Relaxed structures: Hf2NbMoN4

One point defect at a time was put into Hf2NbMoN4: N vacancy (next to 3 Hf and 3 Nb); Mo vacancy; Mo-on-Hf antisite. The perfect cell has 32 atoms. Its lattice was held, and the atoms relaxed.

A neutral N vacancy (next to 3 Hf and 3 Nb) in Hf2NbMoN4 (P-6m2), 32-atom cell, relaxed in PBEsol (VASP):
{"group": "P3m1", "cell": {"a": 5.998, "c": 10.983}, "sites": [["Hf", "1c", "2/3", "1/3", 0.2473], ["Hf", "1c", "2/3", "1/3", 0.7497], ["Hf", "3d", 0.1655, 0.3309, 0.2486], ["Hf", "3d", 0.1669, 0.3339, 0.7523], ["Mo", "1a", 0, 0, 0.4997], ["Mo", "3d", 0.001, 0.5005, 0.4999], ["N", "1b", "1/3", "2/3", 0.3808], ["N", "1b", "1/3", "2/3", 0.6206], ["N", "1b", "1/3", "2/3", 0.882], ["N", "3d", 0.3302, 0.1651, 0.1206], ["N", "3d", 0.3324, 0.1662, 0.6194], ["N", "3d", 0.3349, 0.1675, 0.3806], ["N", "3d", 0.3351, 0.1675, 0.877], ["Nb", "1a", 0, 0, 0.9997], ["Nb", "3d", 0.502, 0.004, 0.0011]]}

A neutral Mo vacancy in Hf2NbMoN4 (P-6m2), 32-atom cell, relaxed in PBEsol (VASP):
{"group": "P-6m2", "cell": {"a": 5.998, "c": 10.983}, "sites": [["Hf", "2i", "2/3", "1/3", 0.2503], ["Hf", "6n", 0.1645, 0.3289, 0.2577], ["Mo", "3k", 0.5037, 0.0074, 0.5], ["N", "2h", "1/3", "2/3", 0.1246], ["N", "2h", "1/3", "2/3", 0.3829], ["N", "6n", 0.3299, 0.1649, 0.1228], ["N", "6n", 0.348, 0.174, 0.3795], ["Nb", "1a", 0, 0, 0], ["Nb", "3j", 0.0022, 0.5011, 0]]}

A neutral Mo-on-Hf antisite in Hf2NbMoN4 (P-6m2), 32-atom cell, relaxed in PBEsol (VASP):
{"group": "P3m1", "cell": {"a": 5.998, "c": 10.983}, "sites": [["Hf", "1a", 0, 0, 0.7503], ["Hf", "3d", 0.0022, 0.5011, 0.2506], ["Hf", "3d", 0.5, 0, 0.7495], ["Mo", "1a", 0, 0, 0.2516], ["Mo", "1b", "1/3", "2/3", 0.5059], ["Mo", "3d", 0.3323, 0.1661, 0.4978], ["N", "1c", "2/3", "1/3", 0.123], ["N", "1c", "2/3", "1/3", 0.3775], ["N", "1c", "2/3", "1/3", 0.6174], ["N", "1c", "2/3", "1/3", 0.8777], ["N", "3d", 0.165, 0.3301, 0.1238], ["N", "3d", 0.1654, 0.3308, 0.3794], ["N", "3d", 0.1655, 0.3309, 0.6192], ["N", "3d", 0.1666, 0.3332, 0.8783], ["Nb", "1b", "1/3", "2/3", 0.999], ["Nb", "3d", 0.333, 0.1665, 0.0005]]}
